Relaxed structures: InSn5

Films of InSn5 with (010) faces were cut to different thicknesses. Each has the bulk's composition, and bare surfaces. Indices refer to the conventional cell of the ordered crystal (Cmmm). On the tetragonal axes of the simpler crystal in which In and Sn aren't told apart, (010) is of the type {110}. The in-plane lattice was held at the bulk's, and all atoms relaxed.

InSn5 (Cmmm), relaxed in PBEsol (VASP) (doubtful: it relaxed to a cell whose proportions differ from the given one's by over 8%):
{"group": "Cmmm", "cell": {"a": 4.227, "b": 14.686, "c": 5.077}, "sites": [["In", "2a", 0, 0, 0], ["Sn", "2c", 0, 0.5, 0.5], ["Sn", "4i", 0, 0.3335, 0], ["Sn", "4j", 0, 0.1667, 0.5]]}

InSn5 (Cmmm), relaxed in BEEF-vdW (VASP):
{"group": "Cmmm", "cell": {"a": 4.547, "b": 14.498, "c": 5.245}, "sites": [["In", "2a", 0, 0, 0], ["Sn", "2c", 0, 0.5, 0.5], ["Sn", "4i", 0, 0.3322, 0], ["Sn", "4j", 0, 0.1663, 0.5]]}

The (010) surface of InSn5 (Cmmm), 7.2 Å film, relaxed in r2SCAN (VASP):
6
Lattice="5.2159 0 0 0 4.432 0 0 0 17.8205" pbc="T T F"
Sn 0 0 6.726
Sn 2.608 2.216 6.69
Sn 2.608 0 8.91
In 0 2.216 8.91
Sn 0 0 11.095
Sn 2.608 2.216 11.13

The (010) surface of InSn5 (Cmmm), 7.2 Å film, relaxed in PBEsol (VASP):
6
Lattice="5.0755 0 0 0 4.2267 0 0 0 17.8205" pbc="T T F"
Sn 0 0 6.542
Sn 2.538 2.113 6.539
Sn 2.538 0 8.91
In 0 2.113 8.91
Sn 0 0 11.278
Sn 2.538 2.113 11.282

The (010) surface of InSn5 (Cmmm), 7.2 Å film, relaxed in BEEF-vdW (VASP):
6
Lattice="5.2479 0 0 0 4.5482 0 0 0 17.8205" pbc="T T F"
Sn 0 0 6.648
Sn 2.624 2.274 6.622
Sn 2.624 0 8.91
In 0 2.274 8.91
Sn 0 0 11.173
Sn 2.624 2.274 11.198

The (010) surface of InSn5 (Cmmm), 14.4 Å film, relaxed in r2SCAN (VASP):
12
Lattice="5.2159 0 0 0 4.432 0 0 0 25.0236" pbc="T T F"
Sn 0 0 6.706
Sn 2.608 2.216 6.673
Sn 2.608 0 8.814
In 0 2.216 8.975
Sn 0 0 11.347
Sn 2.608 2.216 11.387
Sn 2.608 0 13.637
Sn 0 2.216 13.677
In 0 0 16.048
Sn 2.608 2.216 16.21
Sn 0 2.216 18.318
Sn 2.608 0 18.35

The (010) surface of InSn5 (Cmmm), 14.4 Å film, relaxed in PBEsol (VASP):
12
Lattice="5.0755 0 0 0 4.2267 0 0 0 25.0236" pbc="T T F"
Sn 0 0 6.544
Sn 2.538 2.113 6.534
Sn 2.538 0 8.801
In 0 2.113 8.871
Sn 0 0 11.298
Sn 2.538 2.113 11.34
Sn 2.538 0 13.684
Sn 0 2.113 13.726
In 0 0 16.152
Sn 2.538 2.113 16.223
Sn 2.538 0 18.489
Sn 0 2.113 18.48

The (010) surface of InSn5 (Cmmm), 14.4 Å film, relaxed in BEEF-vdW (VASP):
12
Lattice="5.2479 0 0 0 4.5482 0 0 0 25.0236" pbc="T T F"
Sn 0 0 6.539
Sn 2.624 2.274 6.545
Sn 2.624 0 8.74
In 0 2.274 8.879
Sn 0 0 11.324
Sn 2.624 2.274 11.36
Sn 2.624 0 13.664
Sn 0 2.274 13.699
In 0 0 16.144
Sn 2.624 2.274 16.284
Sn 2.624 0 18.479
Sn 0 2.274 18.485

The (010) surface of InSn5 (Cmmm), 21.6 Å film, relaxed in r2SCAN (VASP):
18
Lattice="5.2159 0 0 0 4.432 0 0 0 32.2268" pbc="T T F"
Sn 2.608 2.216 6.563
Sn 0 0 6.725
Sn 2.608 0 8.715
In 0 2.216 9.064
Sn 2.608 2.216 11.147
Sn 0 0 11.605
Sn 2.608 0 13.623
Sn 0 2.216 13.808
In 0 0 16.113
Sn 2.608 2.216 16.113
Sn 0 2.216 18.419
Sn 2.608 0 18.604
Sn 0 0 20.622
Sn 2.608 2.216 21.08
In 0 2.216 23.162
Sn 2.608 0 23.512
Sn 0 0 25.501
Sn 2.608 2.216 25.664

The (010) surface of InSn5 (Cmmm), 21.6 Å film, relaxed in PBEsol (VASP):
18
Lattice="5.0755 0 0 0 4.2267 0 0 0 32.2268" pbc="T T F"
Sn 2.538 2.113 6.403
Sn 0 0 6.451
Sn 2.538 0 8.672
In 0 2.113 8.807
Sn 2.538 2.113 11.193
Sn 0 0 11.295
Sn 2.538 0 13.651
Sn 0 2.113 13.699
In 0 0 16.113
Sn 2.538 2.113 16.113
Sn 0 2.113 18.528
Sn 2.538 0 18.576
Sn 0 0 20.932
Sn 2.538 2.113 21.033
In 0 2.113 23.42
Sn 2.538 0 23.555
Sn 0 0 25.776
Sn 2.538 2.113 25.824

The (010) surface of InSn5 (Cmmm), 21.6 Å film, relaxed in BEEF-vdW (VASP):
18
Lattice="5.2479 0 0 0 4.5482 0 0 0 32.2268" pbc="T T F"
Sn 0 0 6.426
Sn 2.624 2.274 6.373
Sn 2.624 0 8.596
In 0 2.274 8.81
Sn 2.624 2.274 11.212
Sn 0 0 11.331
Sn 2.624 0 13.633
Sn 0 2.274 13.676
In 0 0 16.113
Sn 2.624 2.274 16.113
Sn 2.624 0 18.594
Sn 0 2.274 18.551
Sn 0 0 20.895
Sn 2.624 2.274 21.015
In 0 2.274 23.416
Sn 2.624 0 23.63
Sn 0 0 25.801
Sn 2.624 2.274 25.854
